Relaxed structures: AlBN2

One point defect at a time was put into AlBN2: B vacancy (site 1 of 3); B vacancy (site 2 of 3). The perfect cell has 36 atoms. Its lattice was held, and the atoms relaxed.

A neutral B vacancy (site 1 of 3) in AlBN2 (Cm), 36-atom cell, spin-polarized, relaxed in PBE+D3(BJ) (VASP):
35
Lattice="-4.4767 4.2137 -1.3663 -4.4767 -4.2137 -1.3663 1.1851 0 8.0156" pbc="T T T"
Al -6.981 -1.405 -1.049
Al -7.085 1.41 -1.016
N -4.286 -2.804 -0.438
N -4.286 -0.006 -0.438
N -4.167 2.809 -0.436
N -6.852 0.004 0.167
Al -2.608 -0.006 0.35
B -5.315 -2.808 0.694
B -5.315 -0.001 0.694
B -5.219 2.809 0.688
B -8.195 -0.037 1.102
N -5.243 -1.405 1.439
N -2.107 -1.405 1.392
N -2.376 1.4 1.533
N -5.017 1.408 1.56
B -3.718 1.442 2.468
Al -6.44 1.412 2.727
Al -6.449 -1.405 2.805
N -0.54 -0.004 2.926
N -3.701 2.809 3.377
N -3.693 -3.085 3.5
N -3.693 0.276 3.5
N -6.206 0.017 3.896
Al -1.963 -0.007 4.093
B -4.825 -2.849 4.531
B -4.825 0.04 4.531
B -4.83 2.809 4.533
Al -7.606 -0.004 5.062
N -1.734 -1.405 5.231
N -1.729 1.388 5.262
N -4.658 -1.405 5.403
N -4.71 1.43 5.457
Al -3.109 -1.405 6.404
Al -3.13 1.409 6.429
N -0.233 -0.025 6.823

A neutral B vacancy (site 2 of 3) in AlBN2 (Cm), 36-atom cell, spin-polarized, relaxed in PBE+D3(BJ) (VASP):
35
Lattice="-4.4767 4.2137 -1.3663 -4.4767 -4.2137 -1.3663 1.1851 0 8.0156" pbc="T T T"
Al -7.04 -1.42 -1.066
Al -7.04 1.42 -1.066
N -4.269 -2.828 -0.455
N -4.269 2.828 -0.455
N -4.223 0 -0.421
N -7.13 0 0.077
Al -2.594 0 0.361
B -5.262 -2.842 0.71
B -5.262 2.842 0.71
B -8.232 0 1.111
N -2.321 -1.419 1.543
N -2.321 1.419 1.543
N -4.945 -1.679 1.658
N -4.945 1.679 1.658
B -3.662 -1.431 2.425
B -3.662 1.431 2.425
Al -6.417 -1.395 2.721
Al -6.417 1.395 2.721
N -0.602 0 2.936
N -3.695 0 3.329
N -3.686 -2.856 3.404
N -3.686 2.856 3.404
N -6.183 0 3.853
Al -2.004 0 4.146
B -4.824 -2.813 4.534
B -4.806 0 4.503
B -4.824 2.813 4.534
Al -7.59 0 5.02
N -1.741 -1.413 5.257
N -1.741 1.413 5.257
N -4.682 -1.399 5.423
N -4.682 1.399 5.423
Al -3.136 -1.392 6.45
Al -3.136 1.392 6.45
N -0.223 0 6.804
